Relaxed structures from a DFT study of interstitial P in HfSiO4 (I41/amd)

They can include metastable forms and reference structures, such as a clean host or a free molecule. Learned potentials proposed many of the starting structures, and made any amorphous part.

A periodic cell (Hf16O64PSi16, charge -5), relaxed in r2SCAN:
97
Lattice="6.5812 -6.5812 5.9708 6.5812 6.5812 5.9708 -6.5812 -6.5812 5.9708" pbc="T T T"
P 1.38 0.314 1.404
O 1.176 -2.051 2.688
O -1.236 -1.649 2.657
Hf 3.226 1.613 3.597
Si -0.003 -1.72 3.719
O 3.213 -2.822 4.107
O 3.199 -0.403 4.182
O 0.051 -0.478 4.776
O -0.064 -2.891 4.863
Si 3.266 -1.661 5.199
Hf 0.078 -4.966 5.272
O -4.386 -4.644 5.422
O 4.486 -4.562 5.36
O -2.018 -5.009 5.599
O 2.209 -5.026 5.692
O 2.055 1.616 5.705
O 4.525 1.594 5.664
O 2.076 -1.705 6.326
O 4.502 -1.643 6.271
Si -3.311 -5.231 6.682
Si 3.638 -5.042 6.712
Hf 0.001 -1.666 6.702
Hf 6.575 -1.685 6.706
Si 3.302 1.603 6.715
Hf 6.572 4.891 6.723
O 5.379 -5.733 7.025
O 0.027 -3.738 7.138
O 6.545 2.788 7.103
O 0.074 -6.162 7.176
O 6.59 -3.656 7.196
O 6.617 0.378 7.151
O -3.34 -3.805 7.732
O 3.149 -6.196 7.842
O 3.45 -3.781 7.797
O 3.319 0.374 7.778
O 3.304 2.833 7.786
O -2.516 -6.05 7.979
Hf -3.409 -7.978 8.077
Hf 3.28 -8.22 8.194
Si 6.488 -5.004 8.226
Si 0.011 -4.932 8.244
Hf 3.301 -1.699 8.213
Si 6.596 1.607 8.215
O -1.22 -8.285 8.619
O 1.215 -8.269 8.636
O -1.223 -1.672 8.591
O 1.198 -1.684 8.636
O 5.37 -1.623 8.627
O 7.8 -1.646 8.657
O 1.247 -4.906 9.302
O 5.38 1.627 9.273
O 7.79 1.614 9.319
O 5.337 -4.917 9.421
O -1.12 -4.767 9.391
O 7.688 -4.61 9.476
Si -0.02 -8.253 9.697
Hf 3.294 -4.93 9.719
Si -0.035 -1.654 9.702
Si 6.573 -1.642 9.72
Hf 3.306 1.661 9.702
Hf 9.891 1.72 9.684
O 3.369 -9.389 10.044
O 9.88 -2.867 10.084
O 3.329 -2.843 10.078
O 3.235 -0.458 10.073
O 9.903 -0.438 10.12
O 3.276 -6.999 10.155
O -0.008 -7.01 10.748
O 0.028 -9.439 10.795
O -0.067 -2.857 10.78
O 6.499 -2.805 10.843
O -0.06 -0.434 10.766
O 6.587 -0.419 10.789
Si 3.291 -8.244 11.186
Hf -0.016 -4.926 11.196
Hf 6.595 -4.906 11.19
Si 9.847 -1.665 11.175
Si 3.243 -1.624 11.223
Hf 0.033 -11.54 11.305
O 2.067 -4.952 11.613
O 4.496 -4.957 11.652
O 2.001 -2.069 12.167
O 4.52 -1.712 12.238
O 8.62 -1.691 12.245
O 2.07 -8.262 12.257
O 4.503 -8.259 12.267
O 11.039 -1.696 12.279
Si 3.272 -4.954 12.716
Hf 6.533 -1.663 12.717
O 6.596 -6.204 13.073
O 6.596 -3.749 13.097
O 3.24 -6.225 13.73
O 3.29 -3.752 13.787
Hf 3.275 -8.312 14.168
Si 6.591 -4.986 14.157
O 5.347 -5.024 15.153
O 7.821 -4.992 15.189

A periodic cell (Hf16O64PSi16, charge -5, atomic moments summing to 1.3 μB), relaxed in r2SCAN:
97
Lattice="6.5812 -6.5812 5.9708 6.5812 6.5812 5.9708 -6.5812 -6.5812 5.9708" pbc="T T T"
P 1.454 0.301 1.407
O 1.175 -2.054 2.697
O -1.234 -1.639 2.656
Hf 3.199 1.605 3.555
Si -0.003 -1.722 3.722
O 3.227 -2.81 4.093
O 3.209 -0.408 4.181
O 0.064 -0.478 4.774
O -0.073 -2.891 4.867
Si 3.27 -1.656 5.206
Hf 0.062 -4.966 5.278
O -4.393 -4.581 5.442
O 4.492 -4.576 5.352
O -2.053 -5.008 5.603
O 2.209 -5.027 5.685
O 2.063 1.613 5.691
O 4.547 1.582 5.704
O 2.077 -1.719 6.322
O 4.501 -1.639 6.276
Si -3.334 -5.107 6.734
Si 3.644 -5.054 6.703
Hf -0.004 -1.662 6.707
Hf 6.585 -1.671 6.705
Si 3.301 1.594 6.719
Hf 6.551 4.916 6.726
O 5.389 -5.76 7.023
O 0.011 -3.741 7.141
O 6.561 2.799 7.11
O 0.075 -6.166 7.17
O 6.55 -3.627 7.207
O 6.622 0.384 7.16
O -3.24 -3.717 7.734
O 3.147 -6.204 7.835
O 3.459 -3.789 7.781
O 3.298 0.365 7.792
O 3.293 2.823 7.794
O -2.542 -6.106 7.903
Hf 3.281 -8.234 8.195
Hf -3.367 -8.109 8.165
Si 6.512 -5.005 8.19
Si -0.003 -4.94 8.245
Hf 3.299 -1.705 8.198
Si 6.592 1.617 8.219
O -1.193 -8.288 8.623
O 1.228 -8.27 8.636
O -1.211 -1.651 8.594
O 1.21 -1.687 8.638
O 5.354 -1.599 8.635
O 7.791 -1.642 8.663
O 1.24 -4.905 9.291
O 5.374 1.629 9.28
O 7.785 1.618 9.328
O 5.35 -4.958 9.4
O -1.142 -4.802 9.386
O 7.673 -4.583 9.464
Si 0.003 -8.249 9.705
Hf 3.297 -4.968 9.693
Si -0.023 -1.646 9.705
Si 6.56 -1.636 9.72
Hf 3.293 1.656 9.725
Hf 9.888 1.698 9.682
O 3.388 -9.392 10.046
O 3.352 -2.886 10.048
O 3.268 -7.009 10.148
O 9.872 -2.868 10.087
O 3.215 -0.472 10.131
O 9.897 -0.44 10.125
O 0.032 -9.429 10.803
O 0.003 -7.003 10.751
O -0.054 -2.857 10.773
O 6.461 -2.799 10.844
O -0.058 -0.427 10.767
O 6.579 -0.418 10.796
Si 3.298 -8.247 11.189
Hf -0.023 -4.921 11.2
Hf 6.595 -4.908 11.177
Si 3.255 -1.714 11.185
Si 9.833 -1.673 11.177
Hf 0.047 -11.534 11.329
O 2.067 -4.956 11.599
O 4.496 -4.959 11.643
O 2.032 -2.029 12.168
O 8.601 -1.694 12.241
O 2.079 -8.26 12.263
O 4.515 -8.224 12.259
O 4.481 -1.665 12.252
O 11.018 -1.696 12.284
Si 3.268 -4.96 12.701
Hf 6.531 -1.659 12.717
O 6.614 -6.201 13.067
O 6.596 -3.742 13.093
O 3.229 -6.217 13.728
O 3.274 -3.759 13.775
Hf 3.28 -8.279 14.184
Si 6.584 -4.983 14.154
O 5.309 -5.029 15.103
O 7.806 -4.989 15.202

A periodic cell (Hf16O64PSi16, charge -4, atomic moments summing to 0.6 μB), relaxed in r2SCAN:
97
Lattice="6.5812 -6.5812 5.9708 6.5812 6.5812 5.9708 -6.5812 -6.5812 5.9708" pbc="T T T"
P 1.383 0.301 1.322
O -1.23 -1.638 2.643
O 1.171 -2.058 2.692
Si -0.011 -1.727 3.721
Hf 3.268 1.628 3.665
O 3.232 -2.794 4.074
O 3.204 -0.406 4.189
O 0.058 -0.484 4.774
O -0.076 -2.896 4.863
Si 3.271 -1.66 5.213
Hf 0.072 -4.969 5.275
O -4.391 -4.569 5.43
O 4.479 -4.553 5.354
O -2.047 -4.995 5.613
O 2.208 -5.025 5.683
O 2.067 1.614 5.692
O 4.514 1.594 5.65
O 2.078 -1.724 6.323
O 4.504 -1.642 6.277
Si -3.332 -5.09 6.708
Si 3.639 -5.043 6.707
Hf -0.004 -1.669 6.704
Hf 6.583 -1.676 6.707
Si 3.302 1.597 6.725
Hf 6.549 4.894 6.71
O 5.385 -5.73 7.021
O 0.024 -3.743 7.139
O 6.613 0.39 7.147
O 6.543 2.797 7.103
O 0.058 -6.169 7.173
O 6.589 -3.637 7.199
O 3.151 -6.2 7.835
O -3.342 -3.768 7.778
O 3.453 -3.785 7.788
O 3.315 0.366 7.787
O 3.306 2.827 7.79
O -2.615 -6.076 7.934
Hf 3.278 -8.229 8.197
Hf -3.396 -8.102 8.193
Si 6.52 -4.997 8.195
Si 0.013 -4.94 8.24
Hf 3.301 -1.707 8.201
Si 6.59 1.614 8.218
O -1.218 -8.274 8.624
O 1.213 -8.266 8.63
O -1.22 -1.677 8.592
O 1.208 -1.688 8.636
O 5.361 -1.61 8.631
O 7.799 -1.637 8.665
O 1.245 -4.914 9.3
O 5.377 1.624 9.283
O 7.79 1.621 9.317
O 5.367 -4.948 9.402
O -1.134 -4.799 9.378
O 7.712 -4.642 9.458
Si -0.013 -8.245 9.7
Hf 3.307 -4.969 9.692
Si -0.028 -1.656 9.699
Si 6.565 -1.639 9.72
Hf 3.3 1.658 9.718
Hf 9.889 1.697 9.684
O 3.387 -9.389 10.039
O 3.275 -7.009 10.149
O 3.358 -2.891 10.056
O 9.883 -2.866 10.098
O 3.219 -0.473 10.136
O 9.901 -0.439 10.119
O 0.023 -9.429 10.795
O -0.005 -7.002 10.751
O -0.042 -2.863 10.778
O 6.476 -2.809 10.839
O -0.077 -0.44 10.763
O 6.581 -0.421 10.796
Si 3.295 -8.25 11.188
Hf -0.002 -4.931 11.197
Hf 6.597 -4.917 11.177
Si 3.27 -1.719 11.183
Si 9.841 -1.662 11.182
Hf 0.021 -11.529 11.291
O 4.501 -4.963 11.64
O 2.072 -4.95 11.607
O 2.053 -2.017 12.187
O 8.611 -1.688 12.245
O 2.076 -8.252 12.263
O 4.502 -8.255 12.272
O 11.033 -1.697 12.281
O 4.478 -1.634 12.264
Si 3.278 -4.956 12.703
Hf 6.532 -1.661 12.714
O 6.605 -6.204 13.066
O 6.591 -3.746 13.094
O 3.243 -6.212 13.734
O 3.295 -3.753 13.781
Hf 3.275 -8.277 14.18
Si 6.591 -4.987 14.153
O 5.341 -5.026 15.144
O 7.818 -4.996 15.195

A periodic cell (Hf16O64PSi16, charge +3), relaxed in r2SCAN:
97
Lattice="6.5812 -6.5812 5.9708 6.5812 6.5812 5.9708 -6.5812 -6.5812 5.9708" pbc="T T T"
O -1.191 -1.608 2.584
O 1.234 -2.004 2.752
Hf 3.267 1.664 3.722
Si -0.118 -1.661 3.778
O 3.363 -2.897 4.087
O 3.265 -0.463 4.1
O -0.147 -2.898 4.794
O 0.037 -0.429 4.777
Hf 0.014 -4.967 5.23
Si 3.282 -1.689 5.196
O 4.489 1.664 5.459
O -2.079 -4.956 5.602
O -4.518 -4.929 5.634
O 2.117 1.641 5.641
O 2.104 -4.978 5.683
O 4.536 -4.992 5.685
O 2.048 -1.729 6.254
O 4.491 -1.647 6.285
Hf 6.472 5.059 6.596
Si -3.276 -4.905 6.688
Hf -0.014 -1.656 6.722
Hf 6.559 -1.691 6.721
Si 3.385 1.639 6.722
Si 3.304 -4.964 6.767
O -0.003 -6.18 7.083
O 6.621 -6.159 7.148
O 0.012 -3.736 7.08
O 6.563 -3.734 7.124
O 6.513 0.449 7.154
O 6.676 2.849 7.28
O 3.319 -6.186 7.818
O -3.299 -6.122 7.778
O -3.291 -3.705 7.767
O 3.315 -3.74 7.822
O 3.166 0.383 7.785
P 5.535 1.48 7.772
O 3.168 2.862 7.815
Si 0.01 -4.954 8.136
Hf 3.249 -8.252 8.224
Hf -3.141 -8.078 8.2
Si 6.576 -4.928 8.227
Hf 3.253 -1.666 8.203
Si 7.953 2.972 8.299
O -1.185 -8.241 8.598
O 1.218 -8.224 8.621
O -1.245 -1.678 8.613
O 1.185 -1.672 8.607
O 7.77 -1.651 8.59
O 5.333 -1.633 8.614
O -1.205 -4.961 9.206
O 1.216 -4.958 9.234
O 5.369 -4.946 9.306
O 7.796 -4.936 9.289
O 5.408 1.525 9.305
O 7.926 1.833 9.387
Si 0.02 -8.248 9.699
Hf 3.318 -4.948 9.692
Si -0.029 -1.671 9.677
Si 6.563 -1.644 9.68
Hf 3.184 1.626 9.719
Hf 9.982 1.527 9.86
O 3.295 -9.457 10.122
O 3.304 -7.022 10.111
O 3.224 -2.883 10.146
O 9.814 -2.875 10.073
O 9.865 -0.473 10.138
O 3.238 -0.44 10.125
O -0.003 -9.456 10.779
O -0.02 -7.032 10.769
O -0.009 -2.866 10.795
O 6.567 -2.859 10.769
O -0.071 -0.427 10.751
O 6.608 -0.428 10.756
Hf 0.002 -4.988 10.991
Hf 0.015 -11.489 11.192
Si 3.281 -8.231 11.195
Hf 6.633 -4.924 11.21
Si 3.228 -1.653 11.206
Si 9.823 -1.709 11.187
O 2.018 -5.05 11.575
O 4.495 -4.904 11.642
O 11.055 -1.728 12.248
O 2.052 -8.211 12.264
O 4.492 -8.199 12.278
O 4.468 -1.654 12.281
O 8.636 -1.658 12.278
O 2.014 -1.602 12.314
Si 3.243 -5.045 12.627
Hf 6.598 -1.665 12.641
O 6.573 -6.163 13.093
O 6.588 -3.722 13.094
O 2.901 -3.688 13.634
O 3.299 -6.118 13.82
Hf 3.266 -8.243 14.16
Si 6.573 -4.944 14.16
O 5.345 -4.891 15.233
O 7.748 -4.956 15.288

A periodic cell (Hf16O64PSi16, atomic moments summing to 0.6 μB), relaxed in r2SCAN:
97
Lattice="6.5812 -6.5812 5.9708 6.5812 6.5812 5.9708 -6.5812 -6.5812 5.9708" pbc="T T T"
O -1.215 -1.595 2.629
O 1.215 -1.703 2.656
Si -0.039 -1.617 3.735
Hf 3.279 1.658 3.71
O 3.572 -2.807 4.147
O 3.269 -0.412 4.114
O -0.107 -2.825 4.836
O 0.028 -0.4 4.791
Si 3.356 -1.615 5.212
Hf 0.007 -5.008 5.265
O -4.489 -4.9 5.632
O -2.06 -4.924 5.641
O 4.447 1.575 5.555
O 2.043 1.677 5.622
O 4.559 -4.939 5.679
O 2.114 -4.836 5.682
O 2.104 -1.668 6.253
O 4.54 -1.558 6.324
Hf 6.559 4.987 6.642
Si -3.273 -4.903 6.713
Si 3.326 -4.892 6.745
Hf 0.018 -1.626 6.694
Hf 6.6 -1.597 6.722
Si 3.268 1.658 6.681
O 6.132 2.929 6.883
O 0.052 -6.129 7.129
O 6.618 -6.128 7.115
O 0.017 -3.694 7.126
O 6.598 -3.683 7.121
O 6.517 0.501 7.063
O -3.287 -6.126 7.783
O 3.289 -6.12 7.804
O -3.278 -3.684 7.783
O 3.353 -3.679 7.819
O 3.272 0.457 7.777
O 3.314 2.886 7.752
Si 6.301 1.779 8.023
Hf -3.193 -8.194 8.202
Hf 3.296 -8.197 8.192
Si 0.028 -4.904 8.198
Si 6.594 -4.907 8.19
Hf 3.316 -1.609 8.199
O 1.25 -8.229 8.609
O -1.156 -8.139 8.596
O -1.189 -1.61 8.584
O 1.245 -1.591 8.578
O 5.383 -1.598 8.616
O 7.811 -1.624 8.636
P 7.942 2.592 8.982
O -1.204 -4.92 9.257
O 1.237 -4.9 9.281
O 5.374 -4.926 9.258
O 7.805 -4.917 9.268
O 5.308 1.594 9.278
O 7.851 0.989 9.535
Si 0.043 -8.197 9.694
Hf 3.308 -4.907 9.707
Si 0.031 -1.592 9.652
Si 6.583 -1.629 9.707
Hf 3.278 1.669 9.703
Hf 10.013 1.611 9.767
O 3.308 -9.417 10.11
O 3.277 -6.986 10.104
O 9.887 -2.864 10.113
O 3.32 -2.831 10.121
O 9.993 -0.453 10.099
O 3.265 -0.402 10.114
O 0.04 -2.815 10.704
O 0.024 -9.41 10.773
O 0.044 -6.981 10.763
O 6.587 -2.871 10.758
O 0.029 -0.393 10.757
O 6.471 -0.487 10.862
Hf -0.03 -4.898 11.124
Hf 0.04 -11.474 11.191
Si 3.298 -8.196 11.188
Hf 6.579 -4.917 11.167
Si 3.289 -1.616 11.198
Si 9.887 -1.644 11.181
O 4.513 -4.981 11.545
O 2.062 -4.848 11.648
O 8.656 -1.617 12.241
O 2.084 -8.186 12.274
O 4.512 -8.178 12.268
O 2.072 -1.653 12.282
O 4.508 -1.565 12.272
O 11.082 -1.572 12.268
Si 3.338 -4.892 12.669
Hf 6.584 -1.646 12.681
O 6.598 -6.132 13.081
O 6.579 -3.704 13.087
O 3.596 -3.63 13.649
O 3.327 -6.094 13.768
Hf 3.309 -8.185 14.168
Si 6.614 -4.92 14.159
O 7.83 -4.895 15.235
O 5.439 -4.945 15.279

A periodic cell (Hf16O64PSi16, charge -1), relaxed in r2SCAN:
97
Lattice="6.5812 -6.5812 5.9708 6.5812 6.5812 5.9708 -6.5812 -6.5812 5.9708" pbc="T T T"
O -1.198 -1.686 2.651
O 1.234 -1.71 2.651
Si 0.021 -1.679 3.727
Hf 3.304 1.623 3.709
O 3.33 -2.888 4.125
O 3.275 -0.451 4.11
O 0.031 -2.879 4.821
O 0.029 -0.44 4.781
Si 3.307 -1.662 5.194
Hf 0.05 -4.96 5.251
O -2.061 -5.039 5.614
O 4.527 -4.963 5.624
O -4.494 -4.902 5.624
O 2.104 -4.914 5.627
O 2.081 1.723 5.552
O 4.513 1.532 5.672
O 2.085 -1.7 6.265
O 4.52 -1.598 6.268
Si -3.272 -4.968 6.695
Si 3.314 -4.953 6.705
Hf 0.015 -1.66 6.695
Hf 6.635 -1.709 6.653
Si 3.239 1.63 6.689
Hf 6.596 4.848 6.726
O 7.062 0.429 6.873
O 6.668 -3.809 7.038
O 6.608 -6.227 7.119
O -0.012 -3.749 7.112
O 6.544 2.756 7.119
O -0.002 -6.173 7.167
O 2.887 0.45 7.733
O -3.314 -6.183 7.773
O 3.305 -6.18 7.769
O -3.231 -3.75 7.772
O 3.293 -3.74 7.777
O 3.337 2.824 7.79
Si 6.641 1.445 8.128
Hf -3.28 -8.259 8.183
Hf 3.318 -8.266 8.194
Si 6.615 -4.979 8.162
Si 0.002 -4.945 8.213
Hf 3.26 -1.636 8.174
O 5.484 -2.097 8.455
O -1.215 -8.277 8.577
O 1.232 -8.278 8.603
O -1.213 -1.659 8.607
O 1.191 -1.736 8.571
O 7.861 -1.675 8.607
P 5.272 -0.174 8.862
O 5.394 -4.961 9.24
O 7.82 -4.941 9.248
O -1.211 -4.943 9.29
O 1.237 -4.935 9.264
O 7.812 1.586 9.277
O 5.388 1.791 9.331
Si -0.004 -8.268 9.656
Hf 3.327 -4.923 9.671
Si 0.006 -1.678 9.685
Si 6.652 -1.567 9.725
Hf 3.21 1.606 9.696
Hf 9.872 1.617 9.678
O 3.308 -9.47 10.088
O 3.302 -7.023 10.101
O 9.929 -2.884 10.094
O 3.36 -2.827 10.062
O 9.894 -0.452 10.118
O 2.87 -0.432 10.19
O -0.008 -7.039 10.697
O -0.023 -9.467 10.756
O 0.009 -2.889 10.773
O 6.575 -2.836 10.775
O 0.011 -0.463 10.76
O 6.994 -0.479 10.973
Hf 6.599 -4.923 11.142
Hf 0.009 -11.565 11.175
Si 3.319 -8.254 11.162
Hf 0.062 -4.974 11.17
Si 9.91 -1.68 11.186
Si 3.239 -1.649 11.181
O 2.17 -4.821 11.508
O 4.556 -4.959 11.579
O 2.11 -8.315 12.237
O 4.536 -8.246 12.239
O 4.509 -1.581 12.205
O 2.078 -1.786 12.315
O 8.74 -1.768 12.314
O 11.133 -1.67 12.259
Si 3.326 -4.946 12.646
Hf 6.631 -1.665 12.667
O 6.596 -6.174 13.078
O 6.585 -3.749 13.067
O 3.303 -6.181 13.708
O 3.334 -3.754 13.752
Hf 3.306 -8.251 14.15
Si 6.568 -4.957 14.151
O 5.35 -4.986 15.227
O 7.747 -4.876 15.271

A periodic cell (Hf16O64PSi16, charge -3), relaxed in r2SCAN:
97
Lattice="6.5812 -6.5812 5.9708 6.5812 6.5812 5.9708 -6.5812 -6.5812 5.9708" pbc="T T T"
O 1.222 -1.695 2.651
Hf 3.253 1.645 3.732
Si -0.027 -1.677 3.751
P -1.727 -2.957 4.005
O 3.315 -2.854 4.199
O 3.282 -0.427 4.162
O -0.017 -0.396 4.829
O 0.605 -2.708 5.032
Hf -0.081 -4.817 5.195
Si 3.311 -1.62 5.266
O 2.054 -4.958 5.636
O -4.516 -4.946 5.64
O 2.036 1.622 5.604
O -2.097 -5.203 5.714
O 4.492 -4.945 5.661
O 4.47 1.63 5.653
O 4.558 -1.606 6.311
O 2.18 -1.47 6.423
Si -3.32 -4.999 6.731
Si 3.257 -4.932 6.725
Hf 0.053 -1.605 6.72
Hf 6.64 -1.624 6.703
Si 3.227 1.644 6.71
Hf 6.564 5.02 6.755
O 6.705 -6.031 7.035
O -0.02 -6.103 7.124
O 6.565 -3.66 7.138
O 6.668 0.446 7.064
O -0.113 -3.681 7.156
O 6.464 2.869 7.165
O 3.123 2.876 7.734
O 3.242 -6.128 7.816
O -3.282 -3.752 7.783
O 3.259 -3.692 7.78
O 3.238 0.463 7.815
O -3.382 -6.172 7.855
Hf -3.312 -8.235 8.236
Si -0.042 -4.912 8.211
Si 6.567 -4.9 8.191
Hf 3.313 -1.601 8.238
Si 6.534 1.606 8.203
Hf 3.328 -8.25 8.307
O 5.511 -7.65 8.431
O 1.155 -8.08 8.519
O -1.241 -8.203 8.639
O 1.207 -1.651 8.643
O 5.377 -1.628 8.629
O 7.801 -1.614 8.64
O -1.229 -1.631 8.674
O 5.349 1.19 9.21
O -1.247 -4.954 9.308
O 1.184 -4.884 9.282
O 5.34 -4.896 9.262
O 7.766 -4.907 9.287
O 7.749 1.723 9.286
Si 0.024 -8.209 9.68
Hf 3.267 -4.964 9.699
Si -0.007 -1.642 9.725
Si 6.584 -1.609 9.718
Hf 3.254 1.722 9.697
Hf 9.822 1.656 9.729
O 2.45 -9.387 10.13
O 3.301 -2.872 10.13
O 9.86 -2.873 10.11
O 3.234 -0.443 10.106
O 9.877 -0.423 10.126
O 3.254 -6.988 10.155
O -0.1 -9.417 10.771
O 0.046 -6.992 10.764
O -0.005 -2.867 10.788
O 6.554 -2.852 10.77
O -0.021 -0.417 10.79
O 6.628 -0.415 10.817
Si 3.342 -8.341 11.146
Hf -0.001 -11.478 11.181
Hf -0.021 -4.918 11.204
Hf 6.542 -4.936 11.186
Si 9.86 -1.655 11.195
Si 3.278 -1.641 11.198
O 2.051 -4.884 11.613
O 4.479 -4.932 11.625
O 8.631 -1.649 12.232
O 2.122 -8.223 12.331
O 11.079 -1.687 12.26
O 2.066 -1.647 12.28
O 4.492 -1.633 12.282
O 4.482 -8.097 12.403
Si 3.258 -4.922 12.699
Hf 6.59 -1.585 12.678
O 6.555 -6.114 13.103
O 6.55 -3.69 13.108
O 3.219 -6.108 13.807
O 3.275 -3.702 13.775
Hf 3.302 -8.208 14.152
Si 6.53 -4.908 14.183
O 7.725 -4.974 15.27
O 5.305 -4.914 15.254

A periodic cell (Hf16O64PSi16, charge -4, atomic moments summing to 0.6 μB), relaxed in r2SCAN:
97
Lattice="6.5812 -6.5812 5.9708 6.5812 6.5812 5.9708 -6.5812 -6.5812 5.9708" pbc="T T T"
O -1.206 -1.628 2.64
O 1.223 -1.636 2.661
Si -0.009 -1.655 3.729
Hf 3.258 1.588 3.734
O 3.262 -2.902 4.139
O 3.376 -0.517 4.062
O -0.019 -2.892 4.785
O -0.027 -0.458 4.821
Hf -0.029 -5.004 5.229
Si 3.28 -1.67 5.197
O 2.159 1.273 5.429
O 2.061 -4.953 5.624
O 4.481 -4.951 5.64
O 4.498 1.662 5.569
O -4.551 -4.925 5.696
O -2.092 -4.911 5.653
O 2.056 -1.661 6.268
O 4.483 -1.682 6.288
Si 3.267 -4.958 6.717
Si -3.307 -4.929 6.713
Hf 6.555 -1.653 6.699
Hf -0.014 -1.62 6.705
Si 3.266 1.755 6.707
Hf 6.534 4.914 6.732
O -0.067 -6.151 7.092
O 6.551 -6.162 7.124
O 0.008 -3.711 7.135
O 6.544 -3.705 7.112
O 6.52 0.422 7.13
O 6.651 2.849 7.145
O 3.263 0.411 7.746
O -3.299 -6.163 7.778
O 3.315 -6.152 7.81
O -3.292 -3.706 7.789
O 3.242 -3.711 7.766
O 4.117 2.697 7.905
Hf 3.239 -8.377 8.183
Hf -3.285 -8.252 8.172
Si -0.017 -4.957 8.185
Si 6.557 -4.928 8.19
Hf 3.263 -1.622 8.195
Si 6.531 1.629 8.23
O -1.228 -8.265 8.622
O -1.234 -1.685 8.614
O 1.194 -1.66 8.633
O 5.342 -1.668 8.602
O 7.774 -1.625 8.606
O 1.195 -7.855 8.69
O 5.339 -4.909 9.244
O 7.801 -4.921 9.208
O -1.23 -4.95 9.262
O 1.19 -4.952 9.277
O 7.801 1.614 9.27
O 5.432 1.426 9.412
Hf 3.249 1.649 9.583
Si -0.007 -8.187 9.694
Hf 3.283 -5.006 9.672
Si -0.03 -1.669 9.705
Si 6.555 -1.66 9.689
Hf 9.871 1.635 9.675
O 9.937 -0.436 10.042
O 3.246 -9.48 10.141
O 3.287 -7.065 10.086
O 3.267 -2.891 10.116
O 9.784 -2.853 10.123
O 3.277 -0.458 10.082
O 0.044 -9.434 10.75
O 6.574 -2.896 10.73
O -0.104 -7.016 10.829
O -0.013 -2.9 10.764
O -0.121 -0.513 10.838
O 6.543 -0.482 10.786
Hf -0.009 -11.57 11.168
Si 3.273 -8.243 11.183
Hf -0.033 -4.946 11.196
Si 3.256 -1.656 11.173
Si 9.836 -1.606 11.178
Hf 6.588 -4.929 11.298
O 4.402 -5.155 11.459
O 2.034 -4.966 11.604
O 2.026 -1.638 12.241
O 8.635 -1.268 12.181
O 4.489 -8.254 12.267
O 2.057 -8.206 12.268
O 11.058 -1.688 12.25
O 4.453 -1.626 12.262
Si 3.306 -4.952 12.642
Hf 6.586 -1.792 12.689
O 5.705 -3.882 12.973
O 6.567 -6.172 13.13
P 8.201 -3.598 13.402
O 3.315 -6.159 13.742
O 3.178 -3.733 13.729
Hf 3.276 -8.234 14.171
Si 6.568 -4.822 14.163
O 5.338 -4.92 15.306
O 7.679 -5.288 15.441

A periodic cell (Hf16O64PSi16, charge +1), relaxed in r2SCAN:
97
Lattice="6.5812 -6.5812 5.9708 6.5812 6.5812 5.9708 -6.5812 -6.5812 5.9708" pbc="T T T"
O -1.199 -1.675 2.541
O 1.179 -2.137 2.718
Si -0.116 -1.731 3.733
Hf 3.29 1.647 3.751
O 3.387 -2.895 4.11
O 3.22 -0.482 4.106
O 0.037 -0.477 4.733
O -0.189 -2.932 4.803
Hf 0.003 -5.003 5.245
Si 3.279 -1.69 5.207
O 4.516 1.665 5.506
O -2.089 -4.974 5.686
O 2.099 -4.962 5.715
O 4.537 -4.969 5.679
O -4.525 -4.947 5.661
O 2.152 1.637 5.654
O 2.042 -1.745 6.254
O 4.48 -1.63 6.302
Hf 6.507 5.035 6.498
O 7.182 3.075 6.619
Si -3.302 -4.938 6.741
Hf -0.03 -1.66 6.681
Hf 6.545 -1.586 6.736
Si 3.315 -4.95 6.771
Si 3.434 1.665 6.764
O 0.007 -6.171 7.121
O 6.615 -6.151 7.145
O -0.003 -3.721 7.114
O 6.568 -3.701 7.141
O 6.452 0.538 7.128
O -3.306 -6.15 7.83
O 3.329 -6.177 7.819
O -3.315 -3.712 7.792
O 3.336 -3.73 7.834
O 3.222 0.395 7.795
O 3.099 2.875 7.831
P 5.68 1.71 8.018
Hf 3.249 -8.259 8.215
Hf -3.225 -8.16 8.205
Si 0.004 -4.939 8.177
Si 6.585 -4.921 8.22
Hf 3.254 -1.65 8.213
Si 7.627 2.759 8.185
O -1.264 -1.546 8.524
O -1.221 -8.236 8.61
O 1.199 -8.199 8.635
O 1.181 -1.618 8.567
O 5.331 -1.642 8.641
O 7.762 -1.6 8.603
O -1.218 -4.968 9.232
O 5.381 -4.952 9.312
O 1.227 -4.926 9.252
O 7.805 -4.938 9.296
O 7.96 1.762 9.448
O 5.278 1.256 9.485
Si -0.066 -1.579 9.593
Si -0.011 -8.211 9.709
Hf 3.324 -4.971 9.711
Si 6.563 -1.651 9.702
Hf 3.197 1.595 9.758
Hf 9.96 1.562 9.83
O 3.278 -9.486 10.131
O 3.344 -7.063 10.078
O 9.815 -2.864 10.075
O 3.228 -0.47 10.117
O 9.867 -0.458 10.142
O 3.19 -2.901 10.177
O -0.181 -2.809 10.603
O -0.06 -0.378 10.712
O -0.018 -9.424 10.788
O -0.03 -6.998 10.784
O 6.586 -2.884 10.765
O 6.623 -0.479 10.825
Hf 0.042 -4.905 11.079
Hf 0.013 -11.454 11.204
Si 3.265 -8.25 11.184
Hf 6.661 -4.938 11.2
Si 3.243 -1.656 11.219
Si 9.822 -1.692 11.187
O 2.12 -5.21 11.523
O 4.537 -4.887 11.671
O 11.047 -1.715 12.249
O 2.041 -8.206 12.259
O 4.478 -8.221 12.254
O 4.479 -1.716 12.294
O 8.635 -1.654 12.284
O 2.069 -1.453 12.326
Si 3.266 -5.047 12.65
Hf 6.591 -1.666 12.677
O 6.602 -6.151 13.062
O 6.622 -3.718 13.095
O 2.841 -3.775 13.696
O 3.328 -6.158 13.813
Hf 3.252 -8.24 14.152
Si 6.589 -4.942 14.155
O 5.347 -4.876 15.206
O 7.749 -4.968 15.294
